Relaxed structures: GaGe2Sb

In GaGe2Sb, every Ga atom was replaced by Al, In or Tl. Each began in the structure of GaGe2Sb, and the atoms and the lattice relaxed within its symmetry.

GaGe2Sb (I-42d), relaxed in HISS (our DFT code):
{"group": "I-42d", "cell": {"a": 5.885, "c": 11.816}, "sites": [["Ga", "4a", 0, 0, 0], ["Ge", "8d", 0.2228, 0.75, 0.125], ["Sb", "4b", 0, 0, 0.5]]}

AlGe2Sb (I-42d), relaxed in HISS (our DFT code):
{"group": "I-42d", "cell": {"a": 5.914, "c": 11.9}, "sites": [["Al", "4a", 0, 0, 0], ["Ge", "8d", 0.2277, 0.75, 0.125], ["Sb", "4b", 0, 0, 0.5]]}

InGe2Sb (I-42d), relaxed in PBEsol (our DFT code) (doubtful: two programs disagree under PBEsol):
{"group": "I-42d", "cell": {"a": 6.146, "c": 12.229}, "sites": [["Ge", "8d", 0.2459, 0.75, 0.125], ["In", "4a", 0, 0, 0], ["Sb", "4b", 0, 0, 0.5]]}

InGe2Sb (I-42d), relaxed in HSE06 (our DFT code):
{"group": "I-42d", "cell": {"a": 6.166, "c": 12.267}, "sites": [["Ge", "8d", 0.2474, 0.75, 0.125], ["In", "4a", 0, 0, 0], ["Sb", "4b", 0, 0, 0.5]]}

InGe2Sb (I-42d), relaxed in HISS (our DFT code):
{"group": "I-42d", "cell": {"a": 6.12, "c": 12.173}, "sites": [["Ge", "8d", 0.2477, 0.75, 0.125], ["In", "4a", 0, 0, 0], ["Sb", "4b", 0, 0, 0.5]]}

InGe2Sb (I-42d), relaxed in LDA (CP2K):
{"group": "I-42d", "cell": {"a": 6.082, "c": 12.104}, "sites": [["Ge", "8d", 0.2454, 0.75, 0.125], ["In", "4a", 0, 0, 0], ["Sb", "4b", 0, 0, 0.5]]}

TlGe2Sb (I-42d), relaxed in PBEsol (our DFT code):
{"group": "I-42d", "cell": {"a": 6.226, "c": 12.308}, "sites": [["Ge", "8d", 0.2488, 0.75, 0.625], ["Sb", "4b", 0, 0, 0.5], ["Tl", "4a", 0, 0, 0]]}

TlGe2Sb (I-42d), relaxed in HSE06 (our DFT code):
{"group": "I-42d", "cell": {"a": 6.239, "c": 12.344}, "sites": [["Ge", "8d", 0.2482, 0.75, 0.625], ["Sb", "4b", 0, 0, 0.5], ["Tl", "4a", 0, 0, 0]]}

TlGe2Sb (I-42d), relaxed in HISS (our DFT code):
{"group": "I-42d", "cell": {"a": 6.179, "c": 12.25}, "sites": [["Ge", "8d", 0.2487, 0.75, 0.625], ["Sb", "4b", 0, 0, 0.5], ["Tl", "4a", 0, 0, 0]]}

TlGe2Sb (I-42d), relaxed in LDA (CP2K):
{"group": "I-42d", "cell": {"a": 6.16, "c": 12.186}, "sites": [["Ge", "8d", 0.2491, 0.75, 0.625], ["Sb", "4b", 0, 0, 0.5], ["Tl", "4a", 0, 0, 0]]}

AlGe2Sb (I-42d), held on the lattice of GaGe2Sb, relaxed in r2SCAN (our DFT code):
{"group": "I-42d", "cell": {"a": 5.917, "c": 11.892}, "sites": [["Al", "4a", 0, 0, 0], ["Ge", "8d", 0.2252, 0.75, 0.125], ["Sb", "4b", 0, 0, 0.5]]}

AlGe2Sb (I-42d), held on the lattice of GaGe2Sb, relaxed in PBEsol (our DFT code):
{"group": "I-42d", "cell": {"a": 5.904, "c": 11.873}, "sites": [["Al", "4a", 0, 0, 0], ["Ge", "8d", 0.2253, 0.75, 0.125], ["Sb", "4b", 0, 0, 0.5]]}

AlGe2Sb (I-42d), held on the lattice of GaGe2Sb, relaxed in HSE06 (our DFT code):
{"group": "I-42d", "cell": {"a": 5.927, "c": 11.911}, "sites": [["Al", "4a", 0, 0, 0], ["Ge", "8d", 0.2264, 0.75, 0.125], ["Sb", "4b", 0, 0, 0.5]]}

AlGe2Sb (I-42d), held on the lattice of GaGe2Sb, relaxed in HISS (our DFT code):
{"group": "I-42d", "cell": {"a": 5.885, "c": 11.815}, "sites": [["Al", "4a", 0, 0, 0], ["Ge", "8d", 0.2277, 0.75, 0.125], ["Sb", "4b", 0, 0, 0.5]]}

AlGe2Sb (I-42d), held on the lattice of GaGe2Sb, relaxed in LDA (CP2K):
{"group": "I-42d", "cell": {"a": 5.843, "c": 11.742}, "sites": [["Al", "4a", 0, 0, 0], ["Ge", "8d", 0.2242, 0.75, 0.125], ["Sb", "4b", 0, 0, 0.5]]}
